Crystal record: GdTiO3 (P63/mmc)

This crystal was modelled from GdScO3 (P63/mmc) by replacing Sc by Ti.

We optimised the atoms and lattice with plane-wave PBEsol in VASP, keeping the symmetry. For comparison we relaxed it with the machine-learned potential MACE-MPA-0 and r2SCAN (VASP).

Computing times, on virtual CPUs of a shared Intel Xeon server
Method | k-points | One run
PBEsol (VASP) | 10×10×3 | 3.9 min on 16 CPUs
r2SCAN (VASP) | 10×10×3 | 4.1 min on 16 CPUs
mTASK (VASP) | 10×10×3 | 60 min on 2 CPUs
HSE06 (VASP) | 6×6×2 | 63 min on 16 CPUs
MACE-MPA-0 | n/a | under 1 s on 1 CPU
One run is the wall time to compute the 10-atom cell from scratch, at fixed geometry with those k-points, plus any analysis of its bands, orbitals and charges, which differs between methods.

A machine-learned potential finds that this structure, once disturbed, distorts and gains at least 39 meV per atom. PBEsol: Without U the 4f levels lie too near the Fermi level. r2SCAN: Without U the 4f levels lie too near the Fermi level. The density of states is a broadened average over interpolated bands, and can be 20% or more from the value at the Fermi level itself. The spins were started parallel, and another order may lie lower. A review of the runs doubts the band gap and spin moment per atom from HSE06 (VASP), as the run may have ended in a false, metastable or unconverged electronic or spin state.

Formation energy (eV/atom): PBEsol gives −3.255, MACE-MPA-0 gives −3.298, r2SCAN gives −3.428
Spin moment per atom (μB): PBEsol gives 1.36, r2SCAN gives 1.44
Volume per atom (Å³): PBEsol gives 12.85, MACE-MPA-0 gives 13.18, r2SCAN gives 13.09
Bulk modulus (GPa): MACE-MPA-0 gives 161
Density of states at E_F (states/eV per atom): PBEsol gives 0.76, r2SCAN gives 0.53

It has no band gap in PBEsol, and the states at the Fermi level are mainly Ti d and Gd f.

A sample of this composition has been made, with a cell that fits Pnma (quoted by Grisolia et al., 2014).

At 0 K, MACE-MPA-0 finds it unstable, with imaginary vibration in a supercell of 40 atoms (down to 72i cm⁻¹).

data_GdTiO3
_symmetry_space_group_name_H-M 'P63/mmc'
_symmetry_Int_Tables_number 194
_cell_length_a 3.536
_cell_length_b 3.536
_cell_length_c 11.865
_cell_angle_alpha 90
_cell_angle_beta 90
_cell_angle_gamma 120
loop_
_atom_site_label
_atom_site_fract_x
_atom_site_fract_y
_atom_site_fract_z
O1 0 0 0.25
O2 0.3333 0.6667 0.0863
Ti1 0.3333 0.6667 0.25
Gd1 0 0 0